Relaxed structures from a DFT study of interstitial Ag in GaAs (F-43m)

They can include metastable forms and reference structures, such as a clean host or a free molecule. Learned potentials proposed many of the starting structures, and made any amorphous part.

A periodic cell (AgAs27Ga27, charge -1), relaxed in DD-RSH-CAM:
55
Lattice="-8.502 0 8.502 0 8.502 8.502 -8.502 8.502 0" pbc="T T T"
Ga -2.847 0.012 2.834
Ga -8.504 5.694 2.816
Ga -8.507 11.346 2.858
As -4.26 4.264 4.245
As -7.092 7.107 4.242
As -9.931 9.92 4.239
Ga -8.525 8.5 5.649
Ga -5.662 0.009 5.658
Ga -8.498 2.848 5.658
Ga -2.85 2.829 5.66
Ga -5.67 5.691 5.661
Ga -0.026 5.658 5.656
Ga -11.239 5.733 5.765
Ga -5.752 11.17 5.816
As -7.079 4.254 7.08
As -9.856 7.126 7.147
As -4.259 7.116 7.075
As -12.767 9.918 7.084
As -9.937 12.765 7.069
As -7.201 9.827 7.199
Ga -11.341 2.845 8.506
Ga -5.65 2.849 8.5
Ga -8.484 5.628 8.526
Ga -14.182 5.695 8.502
Ga -2.852 5.67 8.469
Ga -11.355 8.5 8.488
Ga -5.653 8.474 8.532
Ga -8.52 11.361 8.492
As -9.808 9.831 9.821
As -9.925 4.25 9.93
As -12.76 7.106 9.92
As -7.086 7.071 9.927
As -15.594 9.942 9.914
As -4.251 9.928 9.912
As -12.713 12.747 9.884
As -7.091 12.77 9.913
As -9.938 15.597 9.899
Ga -11.216 11.19 11.233
Ga -11.343 5.688 11.338
Ga -5.691 5.666 11.317
Ga -14.171 8.524 11.335
Ga -5.673 11.34 11.329
Ga -8.475 8.472 11.358
As -12.752 9.934 12.749
As -9.886 12.761 12.73
As -9.923 7.106 12.753
As -7.087 9.925 12.757
As -15.617 12.726 12.805
Ag -12.72 12.679 12.806
As -12.733 15.625 12.768
Ga -11.349 8.511 14.156
As -9.926 9.939 15.575
As -12.768 12.764 15.624
As -15.605 15.595 15.57
Ga -8.51 8.516 16.995
